Hexagonal Ca3Ag3AsP2 from first principles

Ca3Ag3AsP2 was built from CaAgP (P-62m) by replacing 33.3% of the P by As in an ordered pattern.

Method
Quantum ESPRESSO relaxed the cell in PBEsol, with GBRV 1.5 ultrasoft PBEsol pseudopotentials, cutoffs of 50 Ry for the orbitals and 400 Ry for the density, and Gaussian smearing of 0.02 eV. A copy was also relaxed with the machine-learned potential PET-OMat-S.

Computing times, on virtual CPUs of a shared server
Method | k-points | One run
PBEsol (Quantum ESPRESSO) | 4×4×3 | 3.8 min on 8 CPUs
PET-OMat-S | n/a | under 1 s on 1 CPU
One run is the wall time to compute the 18-atom cell from scratch, at fixed geometry with those k-points, plus any analysis of its bands, orbitals and charges, which differs between methods.

The formation energy's elemental references include orthorhombic P.

Properties
Property | Method and value
Formation energy (eV/atom) | PBEsol gives −0.811, PET-OMat-S gives −0.764
Volume per atom (Å³) | PBEsol gives 19.61, PET-OMat-S gives 20.75
Bulk modulus (GPa) | PET-OMat-S gives 64

It has no band gap in PBEsol.

Stability
At 0 K, PET-OMat-S finds no imaginary vibration at the zone centre. Its PBEsol energy of mixing from CaAgP and CaAgAs in the P-62m structure is +4 meV/atom.

Structure
The crystal is hexagonal (P-62c). Its primitive cell in POSCAR format:
Ca3Ag3AsP2
1.0
3.4935 6.051 0
-6.9871 0 0
0 0 8.3492
P As Ca Ag
4 2 6 6
Direct
0 0 0.25
0 0 0.75
0.6667 0.3333 0.5
0.3333 0.6667 0
0.6667 0.3333 0
0.3333 0.6667 0.5
0 0.411 0.25
0 0.411 0.75
0.411 0 0.25
0.411 0 0.75
0.589 0.589 0.25
0.589 0.589 0.75
0.01 0.7572 0
0.99 0.7473 0.5
0.7473 0.99 0
0.7572 0.01 0.5
0.2428 0.2527 0
0.2527 0.2428 0.5